Relaxed structures: SrZrO3

The crystal structure of SrZrO3 was changed from Pnma to Pm-3m, P4/mbm or I4/mcm. The composition was held, and the atoms and the lattice relaxed within each structure's symmetry.

SrZrO3 (Pnma), relaxed in vdW-DF-C09 (SIESTA):
{"group": "Pnma", "cell": {"a": 5.823, "b": 8.192, "c": 5.786}, "sites": [["O", "4c", 0.0181, 0.75, 0.0756], ["O", "8d", 0.2148, 0.54, 0.7147], ["Sr", "4c", 0.0302, 0.25, 0.4931], ["Zr", "4a", 0, 0, 0]]}

SrZrO3 (Pm-3m), unstable to distortion according to a learned potential, relaxed in r2SCAN (VASP):
{"group": "Pm-3m", "cell": {"a": 4.15}, "sites": [["O", "3d", 0, 0, 0.5], ["Sr", "1b", 0.5, 0.5, 0.5], ["Zr", "1a", 0, 0, 0]]}

SrZrO3 (Pm-3m), unstable to distortion according to a learned potential, relaxed in vdW-DF-C09 (SIESTA):
{"group": "Pm-3m", "cell": {"a": 4.139}, "sites": [["O", "3d", 0, 0, 0.5], ["Sr", "1b", 0.5, 0.5, 0.5], ["Zr", "1a", 0, 0, 0]]}

SrZrO3 (P4/mbm), unstable to distortion according to a learned potential, relaxed in r2SCAN (VASP):
{"group": "P4/mbm", "cell": {"a": 5.782, "c": 4.188}, "sites": [["O", "2a", 0, 0, 0], ["O", "4h", 0.1949, 0.3051, 0.5], ["Sr", "2d", 0, 0.5, 0], ["Zr", "2b", 0, 0, 0.5]]}

SrZrO3 (P4/mbm), unstable to distortion according to a learned potential, relaxed in vdW-DF-C09 (SIESTA):
{"group": "P4/mbm", "cell": {"a": 5.757, "c": 4.182}, "sites": [["O", "2a", 0, 0, 0], ["O", "4h", 0.1929, 0.3071, 0.5], ["Sr", "2d", 0, 0.5, 0], ["Zr", "2b", 0, 0, 0.5]]}

SrZrO3 (I4/mcm), unstable to distortion according to a learned potential, relaxed in vdW-DF-C09 (SIESTA):
{"group": "I4/mcm", "cell": {"a": 5.751, "c": 8.354}, "sites": [["O", "4a", 0, 0, 0.25], ["O", "8h", 0.1905, 0.3095, 0], ["Sr", "4b", 0, 0.5, 0.25], ["Zr", "4c", 0, 0, 0]]}
